Relaxed structures: Sc2InGaS6

Biaxial strain was applied to Sc2InGaS6 in the (001) plane. Positive strain is tensile. Indices refer to the conventional cell of the ordered crystal (Cm). The atoms and the rest of the lattice relaxed, so that the only stress is the imposed one.

Sc2InGaS6 (Cm), -2% biaxial strain in the (001) plane, relaxed in PBEsol (VASP):
{"group": "Cm", "cell": {"a": 12.814, "b": 3.671, "c": 9.15, "beta": 106.84}, "sites": [["Ga", "2a", 0.3616, 0, 0.6033], ["In", "2a", 0.1558, 0.5, 0.3572], ["S", "2a", 0.0001, 0.5, 0.812], ["S", "2a", 0.1733, 0, 0.5598], ["S", "2a", 0.1956, 0, 0.1493], ["S", "2a", 0.2794, 0.5, 0.8741], ["S", "2a", 0.3758, 0.5, 0.4556], ["S", "2a", 0.4736, 0, 0.1821], ["Sc", "2a", 0.1432, 0, 0.8525], ["Sc", "2a", 0.3415, 0.5, 0.1541]]}

Sc2InGaS6 (Cm), -1% biaxial strain in the (001) plane, relaxed in PBEsol (VASP):
{"group": "Cm", "cell": {"a": 12.945, "b": 3.708, "c": 9.096, "beta": 107.3}, "sites": [["Ga", "2a", 0.3611, 0, 0.605], ["In", "2a", 0.1559, 0.5, 0.3551], ["S", "2a", 0.0022, 0.5, 0.8125], ["S", "2a", 0.174, 0, 0.5583], ["S", "2a", 0.1968, 0, 0.1492], ["S", "2a", 0.2779, 0.5, 0.8731], ["S", "2a", 0.3741, 0.5, 0.4574], ["S", "2a", 0.4724, 0, 0.1836], ["Sc", "2a", 0.1434, 0, 0.8506], ["Sc", "2a", 0.3422, 0.5, 0.1553]]}

Sc2InGaS6 (Cm), +1% biaxial strain in the (001) plane, relaxed in PBEsol (VASP):
{"group": "Cm", "cell": {"a": 13.207, "b": 3.783, "c": 8.996, "beta": 108.29}, "sites": [["Ga", "2a", 0.3602, 0, 0.6083], ["In", "2a", 0.156, 0.5, 0.3511], ["S", "2a", 0.0062, 0.5, 0.8126], ["S", "2a", 0.1754, 0, 0.5552], ["S", "2a", 0.1993, 0, 0.149], ["S", "2a", 0.2748, 0.5, 0.8712], ["S", "2a", 0.3704, 0.5, 0.4609], ["S", "2a", 0.4703, 0, 0.1871], ["Sc", "2a", 0.1436, 0, 0.8469], ["Sc", "2a", 0.3437, 0.5, 0.1578]]}

Sc2InGaS6 (Cm), +2% biaxial strain in the (001) plane, relaxed in PBEsol (VASP):
{"group": "Cm", "cell": {"a": 13.338, "b": 3.82, "c": 8.952, "beta": 108.81}, "sites": [["Ga", "2a", 0.3599, 0, 0.6097], ["In", "2a", 0.156, 0.5, 0.3493], ["S", "2a", 0.0082, 0.5, 0.8121], ["S", "2a", 0.1761, 0, 0.5538], ["S", "2a", 0.2006, 0, 0.149], ["S", "2a", 0.2733, 0.5, 0.8704], ["S", "2a", 0.3684, 0.5, 0.4623], ["S", "2a", 0.4694, 0, 0.189], ["Sc", "2a", 0.1437, 0, 0.8453], ["Sc", "2a", 0.3444, 0.5, 0.1591]]}

Sc2InGaS6 (Cm), +2% biaxial strain in the (001) plane, other dimensions held, relaxed in PBEsol (VASP):
{"group": "Cm", "cell": {"a": 13.338, "b": 3.82, "c": 9.06, "beta": 108.11}, "sites": [["Ga", "2a", 0.3603, 0, 0.6054], ["In", "2a", 0.1558, 0.5, 0.3523], ["S", "2a", 0.007, 0.5, 0.8055], ["S", "2a", 0.1771, 0, 0.5558], ["S", "2a", 0.2007, 0, 0.1498], ["S", "2a", 0.2729, 0.5, 0.8736], ["S", "2a", 0.3674, 0.5, 0.4587], ["S", "2a", 0.4705, 0, 0.1912], ["Sc", "2a", 0.144, 0, 0.8492], ["Sc", "2a", 0.3442, 0.5, 0.1584]]}
